Relaxed structures: Ti6GaPb

Hydrostatic pressure was applied to Ti6GaPb. The atoms and the lattice relaxed at each pressure.

Ti6GaPb (P-6m2), at 2 GPa, relaxed in PBE (VASP):
{"group": "P-6m2", "cell": {"a": 5.815, "c": 4.713}, "sites": [["Ga", "1f", "2/3", "1/3", 0.5], ["Pb", "1c", "1/3", "2/3", 0], ["Ti", "3j", 0.3366, 0.1683, 0], ["Ti", "3k", 0.1633, 0.3265, 0.5]]}

Ti6GaPb (P-6m2), at 4 GPa, relaxed in PBE (VASP):
{"group": "P-6m2", "cell": {"a": 5.782, "c": 4.69}, "sites": [["Ga", "1f", "2/3", "1/3", 0.5], ["Pb", "1c", "1/3", "2/3", 0], ["Ti", "3j", 0.3367, 0.1684, 0], ["Ti", "3k", 0.1633, 0.3267, 0.5]]}

Ti6GaPb (P-6m2), at 8 GPa, relaxed in PBE (VASP):
{"group": "P-6m2", "cell": {"a": 5.723, "c": 4.649}, "sites": [["Ga", "1f", "2/3", "1/3", 0.5], ["Pb", "1c", "1/3", "2/3", 0], ["Ti", "3j", 0.3368, 0.1684, 0], ["Ti", "3k", 0.1634, 0.3269, 0.5]]}
